Crystal record: CdNiCl4 (C2/m)

The starting structure is that of NiCl2 (R-3m), with half of the Ni replaced by Cd in one ordered arrangement.

We optimised the atoms and lattice with plane-wave rVV10 in our DFT code, keeping the symmetry. We then ran the hybrid PBE0 (our DFT code) and LDA+U (VASP; U = 6.2 eV on Ni d) on the result.

Computing times, on virtual CPUs of a shared Intel Xeon (Granite Rapids) server
Method | k-points | One run
rVV10 (our DFT code) | 8×8×4 | 1.9 min on 2 CPUs
LDA+U (VASP) | 8×8×4 | not given
r2SCAN+rVV10 (our DFT code) | 8×8×4 | 3 min on 2 CPUs
PBE0 (our DFT code) | 4×4×2 | 5.3 min on 1 CPU
One run is the wall time to compute the 6-atom cell from scratch, at fixed geometry with those k-points, plus any analysis of its bands, orbitals and charges, which differs between methods.

Bulk CdNiCl4 was computed with parallel spins. At its relaxed geometry under rVV10, the lower of two antiparallel starts ends within 15 meV per magnetic atom, so the true order is left open. The geometry comes from the rVV10 functional, which tends to make lattice constants too large, by up to about 3%.

The crystal is monoclinic (C2/m). Its primitive cell in POSCAR format:
CdNiCl4
1.0
-1.835 -1.1374 5.6754
1.835 -1.1374 5.6754
0 6.4895 0.0001
Cl Ni Cd
4 1 1
Direct
0.3742 0.3742 0.1518
0.1182 0.1182 0.3957
0.8818 0.8818 0.6043
0.6258 0.6258 0.8482
0.5 0.5 0.5
0 0 0

Cd has 6 Cl at 2.65 to 2.66 Å; Ni has 6 Cl at 2.44 to 2.46 Å.

At 0 K, rVV10 finds no imaginary vibration at the zone centre.

Band gap (eV): rVV10 gives 1.31, PBE0 gives 5.11, LDA+U gives 2.63
Formation energy (eV/atom): rVV10 gives −1.041
Spin moment per atom (μB): rVV10 gives 0.33, PBE0 gives 0.33, LDA+U gives 0.33
Volume per atom (Å³): rVV10 gives 22.53
Bulk modulus (GPa): rVV10 gives 29
Harmonic-mean hole mass (m_e): rVV10 gives 1.41

In rVV10 the valence edge is mainly Cl p and Ni d; the conduction edge is mainly Ni d. Local-orbital LDA in the program SIESTA disagrees on the volume per atom, giving 20.12 Å³.